Relaxed structures: CsRb3Br8

In CsRb3Br8, every Br atom was replaced by Cl or I. Each began in the structure of CsRb3Br8, and the atoms and the lattice relaxed within its symmetry.

CsRb3Br8 (Cm), relaxed in PBEsol (our DFT code):
{"group": "Cm", "cell": {"a": 19.329, "b": 6.469, "c": 8.85, "beta": 117.17}, "sites": [["Br", "2a", 0.0466, 0.5, 0.148], ["Br", "2a", 0.0516, 0, 0.6583], ["Br", "2a", 0.1684, 0.5, 0.4929], ["Br", "2a", 0.1691, 0, 0.0121], ["Br", "2a", 0.331, 0, 0.4947], ["Br", "2a", 0.3402, 0.5, 0.0028], ["Br", "2a", 0.4436, 0, 0.8441], ["Br", "2a", 0.4513, 0.5, 0.3511], ["Cs", "2a", 0.1346, 0.5, 0.8502], ["Rb", "2a", 0.1342, 0, 0.3517], ["Rb", "2a", 0.3647, 0.5, 0.6444], ["Rb", "2a", 0.3648, 0, 0.1497]]}

CsRb3Br8 (Cm), relaxed in optPBE-vdW (VASP):
{"group": "Cm", "cell": {"a": 19.432, "b": 6.54, "c": 9.077, "beta": 116.55}, "sites": [["Br", "2a", 0.0463, 0.5, 0.15], ["Br", "2a", 0.0502, 0, 0.6527], ["Br", "2a", 0.1678, 0, 0.0127], ["Br", "2a", 0.1693, 0.5, 0.4938], ["Br", "2a", 0.333, 0, 0.4966], ["Br", "2a", 0.3412, 0.5, 0.0016], ["Br", "2a", 0.4434, 0, 0.8482], ["Br", "2a", 0.4503, 0.5, 0.3475], ["Cs", "2a", 0.1333, 0.5, 0.8466], ["Rb", "2a", 0.1339, 0, 0.3501], ["Rb", "2a", 0.3645, 0, 0.1524], ["Rb", "2a", 0.3668, 0.5, 0.6478]]}

CsRb3I8 (Cm), relaxed in optPBE-vdW (VASP):
{"group": "Cm", "cell": {"a": 20.93, "b": 6.913, "c": 9.819, "beta": 115.61}, "sites": [["Cs", "2a", 0.1339, 0.5, 0.8577], ["I", "2a", 0.0483, 0.5, 0.1568], ["I", "2a", 0.0524, 0, 0.663], ["I", "2a", 0.1718, 0, 0.0296], ["I", "2a", 0.1729, 0.5, 0.5127], ["I", "2a", 0.3291, 0, 0.4788], ["I", "2a", 0.3364, 0.5, 0.9836], ["I", "2a", 0.4419, 0, 0.8374], ["I", "2a", 0.4485, 0.5, 0.3408], ["Rb", "2a", 0.1338, 0, 0.361], ["Rb", "2a", 0.3647, 0, 0.1413], ["Rb", "2a", 0.3663, 0.5, 0.6374]]}

CsRb3I8 (Cm), relaxed in r2SCAN (our DFT code):
{"group": "Cm", "cell": {"a": 20.874, "b": 6.922, "c": 9.874, "beta": 115.68}, "sites": [["Cs", "2a", 0.1354, 0.5, 0.8545], ["I", "2a", 0.0465, 0.5, 0.1506], ["I", "2a", 0.051, 0, 0.6604], ["I", "2a", 0.1696, 0.5, 0.505], ["I", "2a", 0.17, 0, 0.0234], ["I", "2a", 0.3311, 0, 0.4851], ["I", "2a", 0.3398, 0.5, 0.9926], ["I", "2a", 0.443, 0, 0.8393], ["I", "2a", 0.4504, 0.5, 0.3462], ["Rb", "2a", 0.135, 0, 0.356], ["Rb", "2a", 0.364, 0, 0.1459], ["Rb", "2a", 0.3641, 0.5, 0.6411]]}

CsRb3Cl8 (Cm), held on the lattice of CsRb3Br8, relaxed in PBEsol (our DFT code):
{"group": "Cm", "cell": {"a": 19.328, "b": 6.469, "c": 8.851, "beta": 117.17}, "sites": [["Cl", "2a", 0.039, 0, 0.6225], ["Cl", "2a", 0.048, 0.5, 0.1381], ["Cl", "2a", 0.1636, 0, 0.9775], ["Cl", "2a", 0.1639, 0.5, 0.4558], ["Cl", "2a", 0.3403, 0, 0.5365], ["Cl", "2a", 0.3444, 0.5, 0.0436], ["Cl", "2a", 0.4495, 0.5, 0.3562], ["Cl", "2a", 0.4556, 0, 0.8764], ["Cs", "2a", 0.1344, 0.5, 0.8266], ["Rb", "2a", 0.1475, 0, 0.33], ["Rb", "2a", 0.3537, 0, 0.1719], ["Rb", "2a", 0.3603, 0.5, 0.6649]]}

CsRb3Cl8 (Cm), held on the lattice of CsRb3Br8, relaxed in optPBE-vdW (VASP):
{"group": "Cm", "cell": {"a": 19.436, "b": 6.54, "c": 9.076, "beta": 116.61}, "sites": [["Cl", "2a", 0.0355, 0, 0.5988], ["Cl", "2a", 0.0465, 0.5, 0.1554], ["Cl", "2a", 0.164, 0.5, 0.4668], ["Cl", "2a", 0.1649, 0, 0.9912], ["Cl", "2a", 0.3439, 0, 0.5346], ["Cl", "2a", 0.3455, 0.5, 0.0289], ["Cl", "2a", 0.4473, 0.5, 0.3313], ["Cl", "2a", 0.4549, 0, 0.8941], ["Cs", "2a", 0.1292, 0.5, 0.8274], ["Rb", "2a", 0.1466, 0, 0.3379], ["Rb", "2a", 0.3559, 0, 0.1703], ["Rb", "2a", 0.3657, 0.5, 0.6632]]}

CsRb3Cl8 (Cm), held on the lattice of CsRb3Br8, relaxed in r2SCAN (our DFT code):
{"group": "Cm", "cell": {"a": 19.347, "b": 6.523, "c": 9.091, "beta": 116.54}, "sites": [["Cl", "2a", 0.0302, 0, 0.5841], ["Cl", "2a", 0.0514, 0.5, 0.1633], ["Cl", "2a", 0.1638, 0.5, 0.4633], ["Cl", "2a", 0.165, 0, 0.9912], ["Cl", "2a", 0.3438, 0.5, 0.0305], ["Cl", "2a", 0.3439, 0, 0.5345], ["Cl", "2a", 0.443, 0.5, 0.3234], ["Cl", "2a", 0.4608, 0, 0.9112], ["Cs", "2a", 0.1293, 0.5, 0.8275], ["Rb", "2a", 0.1515, 0, 0.3378], ["Rb", "2a", 0.3531, 0, 0.1733], ["Rb", "2a", 0.3642, 0.5, 0.6599]]}
